Computed properties of ScHfIrPd (F-43m)

ScHfIrPd was built from ScHfIrRh (F-43m) by replacing Rh by Pd.

r2SCAN: meta-GGA DFT (our DFT code), gave the structure
HSE06: hybrid DFT (our DFT code), relaxed for itself

Computing times, on virtual CPUs of a shared AMD EPYC server
Method | k-points | One run
r2SCAN (our DFT code) | 10×10×10 | 28 s on 1 CPU
mBEEF (VASP) | 10×10×10 | not given
rSCAN (GPAW) | 10×10×10 | not given
HSE06 (our DFT code) | 8×8×8 | 38 s on 4 CPUs
PBEsol+DMFT (w2dynamics) | 16×16×16 | not given
One run is the wall time to compute the 4-atom cell from scratch, at fixed geometry with those k-points, plus any analysis of its bands, orbitals and charges, which differs between methods. DMFT's k-points and times are for primitive cells, which can have fewer atoms, and one run covers its bands and all the iterations of its loop.

The plasma energy is the unscreened one, from the bands' slopes on the Fermi surface, which was sampled on a fine grid of its own, and not on the k-mesh. It is not the plasmon's energy, which is shifted by transitions between bands. Among metals that have been measured, Drude fits to optical data mostly come within 10% of such values for simple and noble metals. They are up to about 40% lower for transition metals and their compounds, and lower still for strongly correlated ones. Spin-orbit coupling can matter with Hf and Ir: in tests on metals with 5d elements, it lowered the plasma energy by 5% typically and 17% at most. The resistivity is only the part that phonons cause in a perfect, ordered crystal, by the Boltzmann equation with harmonic phonons and no thermal expansion. In tests, half of 74 compounds measured 1.1 to 2 times r2SCAN's value, or 1.2 to 2.1 times PBEsol's, in part from their defects. A quarter measured more, carbides often several times as much, and a few about a third less than was computed. Spin-orbit coupling is left out, and can matter with Hf or Ir: in tests with Ta, W, Re, Ir and Pt, leaving it out put the resistivity 4 to 36% low. HSE06 tends to make a metal's bands too wide and its moments too large, so a GGA is often nearer to measurement.

The crystal is cubic, F-43m (No. 216), with a = 6.537 Å. Its sites are Sc 4a (0, 0, 0); Pd 4c (1/4, 1/4, 1/4); Hf 4b (0, 0, 1/2); Ir 4d (1/4, 1/4, 3/4).

Property | Method and value
Formation energy (eV/atom) | r2SCAN gives −0.961, HSE06 gives −1.054
Volume per atom (Å³) | r2SCAN gives 17.46, HSE06 gives 17.52
Resistivity from phonons at 300 K (mean over directions), in μΩ cm | r2SCAN gives 23.5
Drude plasma energy (mean over directions), in eV | r2SCAN gives 4.99

It has no band gap in r2SCAN. It has none in HSE06 either. Dynamical mean-field theory (PBEsol+DMFT in w2dynamics; U = 5.1 eV and J = 0.7 eV on Pd d) describes the paramagnet at 600 K. Such results depend on U and J. The paramagnet is a Fermi liquid. It has a mass enhancement of 1.0 and no large unscreened d moment.

At 0 K, r2SCAN finds no imaginary vibration in a supercell of 256 atoms.